Relaxed structures: GaS

Biaxial strain was applied to GaS in the (0001) plane. Positive strain is tensile. The atoms and the rest of the lattice relaxed, so that the only stress is the imposed one.

GaS (P63/mmc), -0.75% biaxial strain in the (0001) plane, relaxed in PBE+D3(BJ) (VASP):
{"group": "P6_3/mmc", "cell": {"a": 3.56, "c": 15.466}, "sites": [["Ga", "4f", "1/3", "2/3", 0.1709], ["S", "4f", "1/3", "2/3", 0.5996]]}

GaS (P63/mmc), -1.5% biaxial strain in the (0001) plane, relaxed in PBE+D3(BJ) (VASP):
{"group": "P6_3/mmc", "cell": {"a": 3.533, "c": 15.524}, "sites": [["Ga", "4f", "1/3", "2/3", 0.1713], ["S", "4f", "1/3", "2/3", 0.5994]]}

GaS (P63/mmc), -2.25% biaxial strain in the (0001) plane, relaxed in PBE+D3(BJ) (VASP):
{"group": "P6_3/mmc", "cell": {"a": 3.506, "c": 15.577}, "sites": [["Ga", "4f", "1/3", "2/3", 0.1716], ["S", "4f", "1/3", "2/3", 0.5991]]}

GaS (P63/mmc), -2.25% biaxial strain in the (0001) plane, other dimensions held, relaxed in PBE+D3(BJ) (VASP):
{"group": "P6_3/mmc", "cell": {"a": 3.506, "c": 15.417}, "sites": [["Ga", "4f", "1/3", "2/3", 0.1709], ["S", "4f", "1/3", "2/3", 0.5979]]}
